Relaxed structures: Sc5RhPd4

Films of Sc5RhPd4 were cut with (110) or (101) faces. Each has the bulk's composition, and bare surfaces. Indices refer to the conventional cell of the ordered crystal (P4/mmm). On the cubic axes of the simpler crystal in which Rh and Pd aren't told apart, (110) is of the type {110} and (101) is of the type {510}. The in-plane lattice was held at the bulk's, and all atoms relaxed.

Sc5RhPd4 (P4/mmm), relaxed in PBEsol:
{"group": "P4/mmm", "cell": {"a": 3.267, "c": 16.075}, "sites": [["Pd", "2h", 0.5, 0.5, 0.101], ["Pd", "2h", 0.5, 0.5, 0.3018], ["Rh", "1d", 0.5, 0.5, 0.5], ["Sc", "1a", 0, 0, 0], ["Sc", "2g", 0, 0, 0.2015], ["Sc", "2g", 0, 0, 0.4024]]}

The (110) surface of Sc5RhPd4 (P4/mmm), 9.2 Å film, relaxed in r2SCAN:
40
Lattice="16.2212 0 0 0 4.657 0 0 0 19.9315" pbc="T T F"
Sc 3.277 2.329 6.447
Sc 12.944 2.329 6.447
Sc 0 2.329 6.459
Sc 6.584 2.329 6.48
Sc 9.637 2.329 6.48
Pd 1.64 0 6.713
Pd 4.886 0 6.695
Rh 8.111 0 6.747
Pd 11.335 0 6.695
Pd 14.582 0 6.713
Pd 4.894 2.329 8.749
Pd 11.327 2.329 8.749
Sc 0 0 8.823
Sc 3.285 0 8.819
Sc 6.563 0 8.822
Sc 9.658 0 8.822
Sc 12.936 0 8.819
Pd 1.651 2.329 8.752
Rh 8.111 2.329 8.788
Pd 14.57 2.329 8.752
Rh 8.111 0 11.143
Sc 0 2.329 11.108
Sc 3.285 2.329 11.112
Sc 6.563 2.329 11.11
Sc 9.658 2.329 11.11
Sc 12.936 2.329 11.112
Pd 1.651 0 11.18
Pd 4.894 0 11.183
Pd 11.327 0 11.183
Pd 14.57 0 11.18
Pd 1.64 2.329 13.219
Pd 4.886 2.329 13.237
Rh 8.111 2.329 13.185
Pd 11.335 2.329 13.237
Pd 14.582 2.329 13.219
Sc 0 0 13.473
Sc 3.277 0 13.484
Sc 6.584 0 13.451
Sc 9.637 0 13.451
Sc 12.944 0 13.484

The (110) surface of Sc5RhPd4 (P4/mmm), 9.2 Å film, relaxed in PBEsol:
40
Lattice="16.0763 0 0 0 4.6204 0 0 0 19.9315" pbc="T T F"
Sc 0 2.31 6.477
Sc 3.248 2.31 6.466
Sc 6.52 2.31 6.502
Sc 9.556 2.31 6.502
Sc 12.828 2.31 6.466
Pd 1.624 0 6.737
Pd 4.842 0 6.72
Pd 11.234 0 6.72
Pd 14.452 0 6.737
Rh 8.038 0 6.768
Sc 0 0 8.838
Sc 3.254 0 8.835
Sc 6.501 0 8.835
Sc 9.575 0 8.835
Sc 12.823 0 8.835
Pd 1.633 2.31 8.751
Pd 4.847 2.31 8.75
Rh 8.038 2.31 8.791
Pd 11.229 2.31 8.75
Pd 14.443 2.31 8.751
Rh 8.038 0 11.141
Sc 0 2.31 11.093
Sc 3.254 2.31 11.097
Sc 6.501 2.31 11.096
Sc 9.575 2.31 11.096
Sc 12.823 2.31 11.097
Pd 1.633 0 11.18
Pd 4.847 0 11.181
Pd 11.229 0 11.181
Pd 14.443 0 11.18
Pd 1.624 2.31 13.195
Pd 4.842 2.31 13.212
Rh 8.038 2.31 13.164
Pd 11.234 2.31 13.212
Pd 14.452 2.31 13.195
Sc 6.52 0 13.43
Sc 9.556 0 13.43
Sc 0 0 13.455
Sc 3.248 0 13.465
Sc 12.828 0 13.465

The (101) surface of Sc5RhPd4 (P4/mmm), 12.8 Å film, relaxed in r2SCAN:
40
Lattice="16.552 0 0 0 3.293 0 0 0 25.1944" pbc="T T F"
Pd 1.315 1.647 6.631
Sc 8.986 0 6.667
Sc 12.519 0 7.238
Pd 4.58 1.647 7.284
Sc 15.978 0 7.699
Rh 7.582 1.647 7.975
Pd 10.629 1.647 8.244
Sc 2.626 0 8.307
Pd 14.021 1.647 8.871
Sc 5.718 0 9.071
Pd 0.652 1.647 9.631
Sc 8.819 0 9.808
Sc 12.042 0 10.316
Pd 3.742 1.647 10.357
Sc 15.257 0 10.94
Rh 6.928 1.647 11.047
Sc 1.837 0 11.61
Pd 10.17 1.647 11.656
Pd 13.346 1.647 12.175
Sc 5.073 0 12.258
Sc 8.194 0 12.936
Pd 16.473 1.647 13.019
Pd 3.097 1.647 13.539
Sc 11.43 0 13.585
Rh 6.34 1.647 14.147
Sc 14.563 0 14.255
Pd 9.525 1.647 14.838
Sc 1.225 0 14.878
Sc 4.448 0 15.386
Pd 12.616 1.647 15.563
Sc 7.549 0 16.123
Pd 15.799 1.647 16.324
Sc 10.641 0 16.888
Pd 2.638 1.647 16.951
Rh 5.686 1.647 17.219
Sc 13.841 0 17.496
Pd 8.687 1.647 17.911
Sc 0.748 0 17.956
Sc 4.282 0 18.528
Pd 11.952 1.647 18.563

The (101) surface of Sc5RhPd4 (P4/mmm), 12.8 Å film, relaxed in PBEsol:
40
Lattice="16.405 0 0 0 3.2671 0 0 0 25.1944" pbc="T T F"
Sc 8.905 0 6.7
Pd 1.312 1.634 6.687
Sc 12.411 0 7.271
Pd 4.547 1.634 7.332
Sc 15.835 0 7.727
Rh 7.514 1.634 8.013
Sc 2.608 0 8.344
Pd 10.533 1.634 8.285
Pd 13.889 1.634 8.924
Sc 5.664 0 9.111
Pd 0.639 1.634 9.648
Sc 8.743 0 9.826
Sc 11.937 0 10.324
Pd 3.703 1.634 10.388
Sc 15.124 0 10.952
Rh 6.867 1.634 11.062
Sc 1.814 0 11.621
Pd 10.088 1.634 11.665
Pd 13.232 1.634 12.179
Sc 5.025 0 12.269
Sc 8.125 0 12.925
Pd 16.323 1.634 13.015
Pd 3.061 1.634 13.53
Sc 11.335 0 13.573
Rh 6.282 1.634 14.132
Sc 14.43 0 14.242
Pd 9.446 1.634 14.806
Sc 1.212 0 14.871
Sc 4.407 0 15.369
Pd 12.511 1.634 15.546
Sc 7.485 0 16.083
Pd 15.665 1.634 16.27
Sc 10.541 0 16.85
Pd 2.617 1.634 16.909
Rh 5.636 1.634 17.181
Sc 13.72 0 17.467
Sc 0.738 0 17.924
Pd 8.602 1.634 17.862
Sc 4.244 0 18.494
Pd 11.837 1.634 18.507
